Trigonal Pr2CoCrO6 from first principles

This crystal was modelled from La2CoCrO6 (R-3) by replacing La by Pr.

Our DFT code relaxed the cell in PBEsol, with our DFT code's soft PAW datasets, plane waves to 420 eV, Gaussian smearing of 0.1 eV. That geometry also served for PBEsol+U+SOC (VASP; U = 6 eV on Pr f). A copy was also relaxed with the machine-learned potential SevenNet-l3i5.

Computing times, on virtual CPUs of a shared Intel Xeon server
Method | k-points | One run
PBEsol (our DFT code) | 7×7×7 | 2.8 min on 2 CPUs
PBEsol+U+SOC (VASP) | 7×7×7 | not given
r2SCAN (our DFT code) | 7×7×7 | 2.1 min on 4 CPUs
HSE06 (our DFT code) | 7×7×7 | 6.8 min on 16 CPUs
SevenNet-l3i5 | n/a | under 1 s on 1 CPU
One run is the wall time to compute the 10-atom cell from scratch, at fixed geometry with those k-points, plus any analysis of its bands, orbitals and charges, which differs between methods.

PBEsol: Without U the 4f levels lie too near the Fermi level. PBEsol+U+SOC: An open 4f shell can settle in one of several states; the spins' axis needn't be the easy one; the orbital moments and any gap depend on which of an open shell's states the run finds, which needn't be the lowest. The spins were started parallel, and another order may lie lower.

The crystal is trigonal (R-3). Its primitive cell in POSCAR format:
Pr2CoCrO6
1.0
2.7064 1.5625 4.2403
-2.7064 1.5625 4.2403
0 -3.1251 4.2403
O Cr Co Pr
6 1 1 2
Direct
0.7504 0.1743 0.3244
0.2496 0.8257 0.6756
0.3244 0.7504 0.1743
0.6756 0.2496 0.8257
0.1743 0.3244 0.7504
0.8257 0.6756 0.2496
0.5 0.5 0.5
0 0 0
0.2484 0.2484 0.2484
0.7516 0.7516 0.7516

At 0 K, SevenNet-l3i5 finds it unstable, with imaginary vibration at the zone centre (down to 33i cm⁻¹).

Band gap (eV): PBEsol gives 0.00, PBEsol+U+SOC gives 0.31
Formation energy (eV/atom): PBEsol gives −2.513
Spin moment per atom (μB): PBEsol gives 0.70, PBEsol+U+SOC gives 0.68
Volume per atom (Å³): PBEsol gives 10.76, SevenNet-l3i5 gives 11.99

It has no band gap in PBEsol, and the states at the Fermi level are mainly Pr f. PBEsol+DMFT in the program w2dynamics has no result, as its moments came out too far above those with which the cell was relaxed.